Relaxed structures: NiCu2Al

In NiCu2Al, every Ni atom was replaced by Co, Rh or Pt. Each began in the structure of NiCu2Al, and the atoms and the lattice relaxed within its symmetry.

RhCu2Al (P2/m), held on the lattice of NiCu2Al, relaxed in PBE (GPAW):
{"group": "P2/m", "cell": {"a": 4.232, "b": 2.734, "c": 4.374, "beta": 105.05}, "sites": [["Al", "1f", 0, 0.5, 0.5], ["Cu", "1a", 0, 0, 0], ["Cu", "1e", 0.5, 0.5, 0], ["Rh", "1g", 0.5, 0, 0.5]]}
